Relaxed structures: Mg3ZnO4

In Mg3ZnO4, every O atom was replaced by S or Se. Each began in the structure of Mg3ZnO4, and the atoms and the lattice relaxed within its symmetry.

Mg3ZnS4 (P3m1), relaxed in LDA (VASP):
{"group": "P3m1", "cell": {"a": 3.904, "c": 12.783}, "sites": [["Mg", "1a", 0, 0, 0.219], ["Mg", "1b", "1/3", "2/3", 0.9632], ["Mg", "1c", "2/3", "1/3", 0.4739], ["S", "1a", 0, 0, 0.0294], ["S", "1a", 0, 0, 0.5385], ["S", "1b", "1/3", "2/3", 0.773], ["S", "1c", "2/3", "1/3", 0.2844], ["Zn", "1a", 0, 0, 0.7186]]}

Mg3ZnSe4 (P3m1), relaxed in LDA (VASP):
{"group": "P3m1", "cell": {"a": 4.098, "c": 13.453}, "sites": [["Mg", "1a", 0, 0, 0.2188], ["Mg", "1b", "1/3", "2/3", 0.9631], ["Mg", "1c", "2/3", "1/3", 0.4736], ["Se", "1a", 0, 0, 0.0296], ["Se", "1a", 0, 0, 0.5387], ["Se", "1b", "1/3", "2/3", 0.773], ["Se", "1c", "2/3", "1/3", 0.2845], ["Zn", "1a", 0, 0, 0.7186]]}

Mg3ZnSe4 (P3m1), relaxed in r2SCAN (VASP):
{"group": "P3m1", "cell": {"a": 4.149, "c": 13.582}, "sites": [["Mg", "1a", 0, 0, 0.2191], ["Mg", "1b", "1/3", "2/3", 0.9643], ["Mg", "1c", "2/3", "1/3", 0.4732], ["Se", "1a", 0, 0, 0.0298], ["Se", "1a", 0, 0, 0.5372], ["Se", "1b", "1/3", "2/3", 0.7743], ["Se", "1c", "2/3", "1/3", 0.284], ["Zn", "1a", 0, 0, 0.7181]]}
